Relaxed structures: Y2NCl3

In Y2NCl3, one Cl atom in 18 (site 2 of 3) was replaced by Br or I. All runs used one cell of 36 atoms, in which the atoms and the lattice relaxed.

Br substituting for Cl (site 2 of 3) in Y2NCl3 (C2/m), 1 in 18, relaxed in r2SCAN (VASP):
36
Lattice="8.0307 -5.7353 -0.1885 8.0307 5.7353 -0.1885 -5.2996 0 9.2626" pbc="T T T"
Cl 10.612 -1.918 -0.135
Cl 10.612 1.918 -0.135
Cl 2.609 0 0.014
Y 4.726 -3.821 1.793
Y 4.76 0 1.771
Y 4.726 3.821 1.793
Cl 7.477 -3.807 2.097
Cl 7.513 0 2.102
Cl 7.477 3.807 2.097
N 13.019 0 2.831
N 4.987 -1.901 3.025
N 4.987 1.901 3.025
Cl 10.422 -1.909 3.28
Cl 10.422 1.909 3.28
Br 2.232 0 3.382
Y 7.002 -1.906 4.004
Y 7.002 1.906 4.004
Y -1.023 0 4.182
Y 11.799 0 4.701
Y 3.771 -1.921 4.9
Y 3.771 1.921 4.9
Cl 8.378 0 5.431
Cl 0.333 -1.926 5.628
Cl 0.333 1.926 5.628
N 5.779 -1.908 5.871
N 5.779 1.908 5.871
N -2.247 0 6.047
Cl 3.276 -3.829 6.792
Cl 3.269 0 6.784
Cl 3.276 3.829 6.792
Y 6.045 -3.825 7.095
Y 6.034 0 7.105
Y 6.045 3.825 7.095
Cl 8.18 0 8.842
Cl 0.166 -1.921 9.025
Cl 0.166 1.921 9.025

Br substituting for Cl (site 2 of 3) in Y2NCl3 (C2/m), 1 in 18, relaxed in PBEsol (VASP):
36
Lattice="7.9422 -5.6815 -0.2186 7.9422 5.6815 -0.2186 -5.2772 0 9.2072" pbc="T T T"
Cl 10.487 -1.9 -0.195
Cl 10.487 1.9 -0.195
Cl 2.572 0 -0.01
Y 4.684 0 1.737
Y 4.651 -3.785 1.759
Y 4.651 3.785 1.759
Cl 7.374 -3.771 2.063
Cl 7.408 0 2.069
Cl 7.374 3.771 2.063
N 12.856 0 2.754
N 4.911 -1.883 2.978
N 4.911 1.883 2.978
Cl 10.284 -1.891 3.196
Cl 10.284 1.891 3.196
Br 2.178 0 3.328
Y 6.912 -1.889 3.949
Y 6.912 1.889 3.949
Y -1.023 0 4.158
Y 11.647 0 4.609
Y 3.705 -1.903 4.839
Y 3.705 1.903 4.839
Cl 8.272 0 5.369
Cl 0.319 -1.907 5.594
Cl 0.319 1.907 5.594
N 5.7 -1.891 5.802
N 5.7 1.891 5.802
N -2.237 0 6.009
Cl 3.225 -3.794 6.711
Cl 3.219 0 6.701
Cl 3.225 3.794 6.711
Y 5.965 -3.789 7.014
Y 5.955 0 7.023
Y 5.965 3.789 7.014
Cl 8.061 0 8.756
Cl 0.136 -1.904 8.968
Cl 0.136 1.904 8.968

I substituting for Cl (site 2 of 3) in Y2NCl3 (C2/m), 1 in 18, relaxed in r2SCAN (VASP):
36
Lattice="8.4629 -5.7268 -0.3453 8.4629 5.7268 -0.3453 -5.7605 0 9.4415" pbc="T T T"
Cl 11.264 -1.925 -0.372
Cl 11.264 1.925 -0.372
Cl 2.866 0 -0.117
Y 4.924 -3.813 1.731
Y 4.984 0 1.689
Y 4.924 3.813 1.731
Cl 7.675 -3.775 2.031
Cl 7.743 0 2.043
Cl 7.675 3.775 2.031
N 13.671 0 2.601
N 5.181 -1.884 2.962
N 5.181 1.884 2.962
Cl 11.046 -1.887 3.09
Cl 11.046 1.887 3.09
I 2.143 0 3.267
Y 7.2 -1.894 3.95
Y 7.2 1.894 3.95
Y -1.228 0 4.269
Y 12.457 0 4.47
Y 3.977 -1.928 4.84
Y 3.977 1.928 4.84
Cl 8.605 0 5.343
Cl 0.12 -1.943 5.703
Cl 0.12 1.943 5.703
N 5.983 -1.902 5.813
N 5.983 1.902 5.813
N -2.452 0 6.129
Cl 3.477 -3.834 6.726
Cl 3.463 0 6.717
Cl 3.477 3.834 6.726
Y 6.273 -3.82 7.022
Y 6.239 0 7.048
Y 6.273 3.82 7.022
Cl 8.366 0 8.796
Cl -0.06 -1.929 9.132
Cl -0.06 1.929 9.132

I substituting for Cl (site 2 of 3) in Y2NCl3 (C2/m), 1 in 18, relaxed in PBEsol (VASP):
36
Lattice="8.4334 -5.6715 -0.3837 8.4334 5.6715 -0.3837 -5.7854 0 9.387" pbc="T T T"
Cl 11.23 -1.905 -0.442
Cl 11.23 1.905 -0.442
Y 4.934 0 1.65
Y 4.888 -3.776 1.689
Y 4.888 3.776 1.689
Cl 7.617 -3.739 1.99
Cl 7.669 0 2.001
Cl 7.617 3.739 1.99
N 13.613 0 2.507
N 5.137 -1.865 2.908
N 5.137 1.865 2.908
Cl 11.014 -1.867 2.986
Cl 11.014 1.867 2.986
I 2.109 0 3.219
Y 7.139 -1.877 3.888
Y 7.139 1.877 3.888
Y -1.244 0 4.246
Y 12.409 0 4.36
Y 3.944 -1.91 4.771
Y 3.944 1.91 4.771
Cl 8.521 0 5.274
Cl 0.081 -1.924 5.667
N 5.934 -1.886 5.736
Cl 0.081 1.924 5.667
N 5.934 1.886 5.736
N -2.461 0 6.092
Cl 3.463 -3.801 6.637
Cl 3.447 0 6.627
Cl 3.463 3.801 6.637
Y 6.228 -3.783 6.933
Y 6.228 3.783 6.933
Y 6.194 0 6.956
Cl 8.291 0 8.694
Cl -0.108 -1.909 9.07
Cl -0.108 1.909 9.07
Cl -2.937 0 9.252
